Au3Cu2 (R-3m)

This crystal was derived from Ni3Cu2 (R-3m) by replacing Ni by Au.

How was it computed?
The geometry is from PBEsol (our DFT code, 420 eV cutoff) under symmetry constraints. Single-point runs followed with the hybrid HISS (our DFT code). Values from the machine-learned potential MACE-MPA-0 and r2SCAN (our DFT code) follow a separate relaxation.

Computing times, on virtual CPUs of a shared AMD EPYC server
Method | k-points | One run
PBEsol (our DFT code) | 16×16×16 | 1.7 min on 1 CPU
r2SCAN (our DFT code) | 16×16×16 | 90 s on 1 CPU
HSE06 (our DFT code) | 13×13×13 | 41 s on 16 CPUs
HISS (our DFT code) | 13×13×13 | 36 s on 16 CPUs
RPA@PBEsol (VASP) | n/a | not given
MACE-MPA-0 | n/a | under 1 s on 1 CPU
One run is the wall time to compute the 5-atom cell from scratch, at fixed geometry with those k-points, plus any analysis of its bands, orbitals and charges, which differs between methods. The RPA's time for a cell covers about twenty starts of its program, on the primitive cell and several k-meshes, which count as one run.

HISS tends to make a metal's bands too wide and its moments too large, so a GGA is often nearer to measurement. HISS is a doubly range-separated hybrid on PBE, with exact exchange only at middle range. The density of states is a broadened average over interpolated bands, and can be 20% or more from the value at the Fermi level itself.

Where are the atoms?
The crystal is trigonal (R-3m). Its primitive cell in extended XYZ format, in Å:
5
Lattice="-2.7913 0 0 1.3956 -2.4173 0 1.3956 0.8058 11.1563" pbc="T T T"
Au 0 0 0
Au -1.396 -0.806 2.502
Au 1.396 -0.806 8.654
Cu 0 0 6.516
Cu 0 -1.612 4.64

What is known of its stability?
At 0 K, MACE-MPA-0 finds no imaginary vibration in a supercell of 80 atoms. In PBEsol it is unstable against its elements. The RPA's numerical error is about 5 meV per atom in a crystal with a clear gap and 15 in one without (40 in a magnetic metal), or at times three times that, so it doesn't resolve smaller differences. In RPA@PBEsol (VASP), at the PBEsol geometry and so with some strain energy, this crystal's formation energy from the elements is 0.048 eV/atom.

What does the calculation predict?
Property | Method and value
Formation energy (eV/atom) | PBEsol gives 0.039, MACE-MPA-0 gives 0.036, r2SCAN gives 0.037
Volume per atom (Å³) | PBEsol gives 15.05, MACE-MPA-0 gives 16.00, r2SCAN gives 15.46
Bulk modulus (GPa) | MACE-MPA-0 gives 129
Density of states at E_F (states/eV per atom) | PBEsol gives 0.30, r2SCAN gives 0.28, HISS gives 0.22

It has no band gap in PBEsol. It has none in HSE06 or HISS either.